CsK3Te2Cl8I4 (P-4m2)

CsK3Te2Cl8I4 was built from Cs2TeCl4I2 (I4/mmm) by replacing 75% of the Cs by K in an ordered pattern.

VASP relaxed the cell in r2SCAN, with PBE PAW potentials (Cl, K_sv, Te, I, Cs_sv), a 450 eV cutoff, Gaussian smearing of 0.02 eV. That geometry also served for the hybrid HSE06 (VASP). A copy was also relaxed with PBEsol (VASP).

Computing times, on virtual CPUs of a shared Intel Xeon server
Method | k-points | One run
r2SCAN (VASP) | 3×3×2 | 4.8 min on 2 CPUs
PBEsol (VASP) | 3×3×2 | 4.6 min on 1 CPU
TASK (VASP) | 3×3×2 | 35 min on 1 CPU
HSE06 (VASP) | 2×2×1 | 3 min on 4 CPUs
RS-DDH (VASP) | 2×2×1 | 2.9 min on 4 CPUs
One run is the wall time to compute the 18-atom cell from scratch, at fixed geometry with those k-points, plus any analysis of its bands, orbitals and charges, which differs between methods. One run of RS-DDH (VASP) leaves out the run for its permittivity.

A machine-learned potential finds that this structure, once disturbed, distorts and gains at least 23 meV per atom. Spin-orbit coupling is left out of the properties listed below, though the crystal holds I and Te. The formation energy's elemental references include the I2 molecule. Optical values are for the mean permittivity over polarisations, from direct transitions, broadened by 0.1 eV or more, and lack excitons, local fields and phonons. They have a k-mesh of their own (4×4×4), which can leave them a few per cent off. For HSE06 they come from the transitions of r2SCAN, all moved by the difference between the direct gaps, which can jump by a few tenths of an eV where that gap changes its k-point or its bands. The onset of absorption is not the band gap. In tests on known crystals, it was typically 23% too low in PBEsol and 8% too low in r2SCAN, but 9% too high with the hybrid HSE06.

data_CsK3Te2Cl8I4
_symmetry_space_group_name_H-M 'P-4m2'
_symmetry_Int_Tables_number 115
_cell_length_a 7.643
_cell_length_b 7.643
_cell_length_c 10.931
_cell_angle_alpha 90
_cell_angle_beta 90
_cell_angle_gamma 90
loop_
_atom_site_label
_atom_site_fract_x
_atom_site_fract_y
_atom_site_fract_z
Cl1 0.2348 0.263 0.2476
Te1 0 0.5 0.2487
I1 0.5 0 0.0193
I2 0.5 0 0.4818
K1 0.5 0.5 0
K2 0 0 0.5
K3 0 0 0
Cs1 0.5 0.5 0.5

Method | Band gap (eV) | Formation energy (eV/atom) | Volume per atom (Å³) | Onset of strong absorption (10 per μm), in eV
r2SCAN | 1.86 | −1.287 | 35.47 | 2.34
HSE06 | 2.22 | n/a | n/a | 2.76
PBEsol | 1.56 | −1.180 | 34.06 | 2.13

In r2SCAN the gap is indirect; the valence edge is mainly I p and Cl p; the conduction edge is mainly Te p and I p. The hybrid RS-DDH in the program VASP disagrees on the band gap, giving 3.22 eV.

At 0 K, PBEsol finds it unstable, with imaginary vibration at the zone centre (down to 43i cm⁻¹).